Relaxed structures: Ta2WNb3C3N3

In Ta2WNb3C3N3, a fraction x of the Nb atoms was replaced by Mo. Every composition used one cell of 12 atoms with 3 of these sites, and the atoms and the lattice relaxed.

Ta2WNb3C3N3 (P31m), relaxed in rev-vdW-DF2 (CP2K):
{"group": "P31m", "cell": {"a": 5.187, "c": 5.501}, "sites": [["C", "3c", 0, 0.3303, 0.9954], ["N", "3c", 0, 0.3294, 0.5052], ["Nb", "3c", 0, 0.6662, 0.2446], ["Ta", "2b", "1/3", "2/3", 0.753], ["W", "1a", 0, 0, 0.7584]]}

Ta2WNb2MoC3N3 (Cm), relaxed in PBEsol (VASP):
{"group": "Cm", "cell": {"a": 5.135, "b": 8.887, "c": 5.475, "beta": 90.01}, "sites": [["C", "2a", 0.3336, 0, 0.9995], ["C", "4b", 0.3332, 0.3368, 0.9996], ["Mo", "2a", 0.0015, 0, 0.2444], ["N", "2a", 0.3335, 0, 0.5005], ["N", "4b", 0.3333, 0.3379, 0.5005], ["Nb", "4b", 0.4994, 0.1671, 0.2468], ["Ta", "4b", 0.1668, 0.1668, 0.7528], ["W", "2a", 0.1659, 0.5, 0.756]]}

Ta2WNb2MoC3N3 (Cm), relaxed in rev-vdW-DF2 (CP2K):
{"group": "Cm", "cell": {"a": 5.15, "b": 8.912, "c": 5.513, "beta": 90.01}, "sites": [["C", "2a", 0.3331, 0, 0.0021], ["C", "4b", 0.3334, 0.3365, 0.002], ["Mo", "2a", 0.1654, 0.5, 0.7557], ["N", "2a", 0.3334, 0, 0.4975], ["N", "4b", 0.3333, 0.3373, 0.4975], ["Nb", "4b", 0.1672, 0.167, 0.754], ["Ta", "4b", 0.5, 0.1667, 0.2469], ["W", "2a", 0.0004, 0, 0.2438]]}

Ta2WNbMo2C3N3 (Cm), relaxed in PBEsol (VASP):
{"group": "Cm", "cell": {"a": 5.089, "b": 8.831, "c": 5.49, "beta": 90.01}, "sites": [["C", "2a", 0.1584, 0.5, 0.9971], ["C", "4b", 0.1709, 0.1668, 0.9973], ["Mo", "4b", 0.0004, 0.3322, 0.7547], ["N", "2a", 0.1566, 0.5, 0.5025], ["N", "4b", 0.1718, 0.1671, 0.5026], ["Nb", "2a", 0.4987, 0.5, 0.7515], ["Ta", "4b", 0.3343, 0.334, 0.2471], ["W", "2a", 0.3316, 0, 0.2455]]}

Ta2WNbMo2C3N3 (Cm), relaxed in rev-vdW-DF2 (CP2K):
{"group": "Cm", "cell": {"a": 5.105, "b": 8.86, "c": 5.525, "beta": 90.01}, "sites": [["C", "2a", 0.1591, 0.5, 0.9989], ["C", "4b", 0.1706, 0.1669, 0.999], ["Mo", "4b", 0.0004, 0.3323, 0.755], ["N", "2a", 0.1576, 0.5, 0.5004], ["N", "4b", 0.1711, 0.1672, 0.5005], ["Nb", "2a", 0.4989, 0.5, 0.7524], ["Ta", "4b", 0.3341, 0.3338, 0.247], ["W", "2a", 0.3319, 0, 0.2454]]}

Ta2WMo3C3N3 (P31m), relaxed in PBEsol (VASP):
{"group": "P31m", "cell": {"a": 5.066, "c": 5.487}, "sites": [["C", "3c", 0, 0.329, 0.0052], ["Mo", "3c", 0, 0.6646, 0.2459], ["N", "3c", 0, 0.3282, 0.496], ["Ta", "2b", "1/3", "2/3", 0.752], ["W", "1a", 0, 0, 0.7542]]}

Ta2WMo3C3N3 (P31m), relaxed in rev-vdW-DF2 (CP2K):
{"group": "P31m", "cell": {"a": 5.082, "c": 5.522}, "sites": [["C", "3c", 0, 0.3293, 0.0035], ["Mo", "3c", 0, 0.6648, 0.2455], ["N", "3c", 0, 0.3291, 0.4982], ["Ta", "2b", "1/3", "2/3", 0.7522], ["W", "1a", 0, 0, 0.754]]}
